Crystal record: Zr2MoGa2 (P4/mbm)

Zr2MoGa2 was built from Ta2MoGa2 (P4/mbm) by replacing Ta by Zr.

VASP relaxed the cell in r2SCAN, with PBE PAW potentials (Ga_d, Zr_sv, Mo_sv), a 450 eV cutoff, Gaussian smearing of 0.1 eV. A copy was also relaxed with PBEsol (GPAW) and the machine-learned potential PET-OMAD-S.

Computing times, on virtual CPUs of a shared AMD EPYC server
Method | k-points | One run
r2SCAN (VASP) | 5×5×9 | not given
r2SCAN (GPAW) | 5×5×9 | 3 min on 4 CPUs
PBEsol (GPAW) | 5×5×9 | 2.1 min on 2 CPUs
mBEEF (VASP) | 5×5×9 | not given
PET-OMAD-S | n/a | under 1 s on 1 CPU
One run is the wall time to compute the 10-atom cell from scratch, at fixed geometry with those k-points, plus any analysis of its bands, orbitals and charges, which differs between methods.

The density of states is a broadened average over interpolated bands, and can be 20% or more from the value at the Fermi level itself.

The crystal is tetragonal (P4/mbm). Its primitive cell in JSON:
{"lattice_angstrom": [[6.9778, 0.0, 0.0], [0.0, 6.9778, 0.0], [0.0, 0.0, 3.7129]], "species": ["Ga", "Ga", "Ga", "Ga", "Mo", "Mo", "Zr", "Zr", "Zr", "Zr"], "fractional": [[0.3739, 0.8739, 0.5], [0.6261, 0.1261, 0.5], [0.1261, 0.3739, 0.5], [0.8739, 0.6261, 0.5], [0.0, 0.0, 0.5], [0.5, 0.5, 0.5], [0.1786, 0.6786, 0.0], [0.8214, 0.3214, 0.0], [0.3214, 0.1786, 0.0], [0.6786, 0.8214, 0.0]]}

At 0 K, PET-OMAD-S finds it unstable against strain.

Method | Formation energy (eV/atom) | Volume per atom (Å³) | Density of states at E_F (states/eV per atom)
r2SCAN | −0.515 | 18.08 | 0.56
PBEsol | −0.478 | 17.68 | 0.63
PET-OMAD-S | −0.477 | 17.63 | n/a

It has no band gap in r2SCAN, and the states at the Fermi level are mainly Mo d and Zr d.